Relaxed structures: PbZnSSe

A uniaxial stress strained PbZnSSe along [0001]. Positive strain is tensile. Indices refer to the conventional cell of the ordered crystal (P3m1). The atoms and the rest of the lattice relaxed, so that the only stress is the imposed one.

PbZnSSe (P3m1), relaxed in rev-vdW-DF2 (VASP):
{"group": "P3m1", "cell": {"a": 3.929, "c": 7.32}, "sites": [["Pb", "1b", "1/3", "2/3", 0.5609], ["S", "1a", 0, 0, 0.191], ["Se", "1c", "2/3", "1/3", 0.7953], ["Zn", "1b", "1/3", "2/3", 0.0944]]}

PbZnSSe (P3m1), relaxed in LDA (CP2K):
{"group": "P3m1", "cell": {"a": 3.853, "c": 7.15}, "sites": [["Pb", "1b", "1/3", "2/3", 0.5631], ["S", "1a", 0, 0, 0.1876], ["Se", "1c", "2/3", "1/3", 0.7947], ["Zn", "1b", "1/3", "2/3", 0.0962]]}

PbZnSSe (P3m1), -3% uniaxial strain along [0001], relaxed in rev-vdW-DF2 (VASP):
{"group": "P3m1", "cell": {"a": 3.932, "c": 7.101}, "sites": [["Pb", "1b", "1/3", "2/3", 0.5557], ["S", "1a", 0, 0, 0.1992], ["Se", "1c", "2/3", "1/3", 0.8022], ["Zn", "1b", "1/3", "2/3", 0.0845]]}

PbZnSSe (P3m1), -3% uniaxial strain along [0001], relaxed in LDA (CP2K):
{"group": "P3m1", "cell": {"a": 3.856, "c": 6.935}, "sites": [["Pb", "1b", "1/3", "2/3", 0.5582], ["S", "1a", 0, 0, 0.1953], ["Se", "1c", "2/3", "1/3", 0.8012], ["Zn", "1b", "1/3", "2/3", 0.0869]]}

PbZnSSe (P3m1), -1.5% uniaxial strain along [0001], relaxed in rev-vdW-DF2 (VASP):
{"group": "P3m1", "cell": {"a": 3.931, "c": 7.211}, "sites": [["Pb", "1b", "1/3", "2/3", 0.5585], ["S", "1a", 0, 0, 0.1947], ["Se", "1c", "2/3", "1/3", 0.7985], ["Zn", "1b", "1/3", "2/3", 0.0899]]}

PbZnSSe (P3m1), -1.5% uniaxial strain along [0001], relaxed in LDA (CP2K):
{"group": "P3m1", "cell": {"a": 3.856, "c": 7.042}, "sites": [["Pb", "1b", "1/3", "2/3", 0.561], ["S", "1a", 0, 0, 0.1909], ["Se", "1c", "2/3", "1/3", 0.7975], ["Zn", "1b", "1/3", "2/3", 0.0922]]}

PbZnSSe (P3m1), +1.5% uniaxial strain along [0001], relaxed in rev-vdW-DF2 (VASP):
{"group": "P3m1", "cell": {"a": 3.927, "c": 7.431}, "sites": [["Pb", "1b", "1/3", "2/3", 0.563], ["S", "1a", 0, 0, 0.1878], ["Se", "1c", "2/3", "1/3", 0.7923], ["Zn", "1b", "1/3", "2/3", 0.0985]]}

PbZnSSe (P3m1), +1.5% uniaxial strain along [0001], relaxed in LDA (CP2K):
{"group": "P3m1", "cell": {"a": 3.849, "c": 7.257}, "sites": [["Pb", "1b", "1/3", "2/3", 0.5651], ["S", "1a", 0, 0, 0.1847], ["Se", "1c", "2/3", "1/3", 0.792], ["Zn", "1b", "1/3", "2/3", 0.0997]]}

PbZnSSe (P3m1), +3% uniaxial strain along [0001], relaxed in rev-vdW-DF2 (VASP):
{"group": "P3m1", "cell": {"a": 3.925, "c": 7.54}, "sites": [["Pb", "1b", "1/3", "2/3", 0.5648], ["S", "1a", 0, 0, 0.185], ["Se", "1c", "2/3", "1/3", 0.7899], ["Zn", "1b", "1/3", "2/3", 0.1019]]}

PbZnSSe (P3m1), +3% uniaxial strain along [0001], relaxed in LDA (CP2K):
{"group": "P3m1", "cell": {"a": 3.848, "c": 7.364}, "sites": [["Pb", "1b", "1/3", "2/3", 0.5666], ["S", "1a", 0, 0, 0.1819], ["Se", "1c", "2/3", "1/3", 0.7891], ["Zn", "1b", "1/3", "2/3", 0.1039]]}

PbZnSSe (P3m1), +3% uniaxial strain along [0001], other dimensions held, relaxed in rev-vdW-DF2 (VASP):
{"group": "P3m1", "cell": {"a": 3.929, "c": 7.54}, "sites": [["Pb", "1b", "1/3", "2/3", 0.5649], ["S", "1a", 0, 0, 0.1847], ["Se", "1c", "2/3", "1/3", 0.7895], ["Zn", "1b", "1/3", "2/3", 0.1024]]}

PbZnSSe (P3m1), +3% uniaxial strain along [0001], other dimensions held, relaxed in LDA (CP2K):
{"group": "P3m1", "cell": {"a": 3.852, "c": 7.364}, "sites": [["Pb", "1b", "1/3", "2/3", 0.5667], ["S", "1a", 0, 0, 0.1816], ["Se", "1c", "2/3", "1/3", 0.7888], ["Zn", "1b", "1/3", "2/3", 0.1045]]}
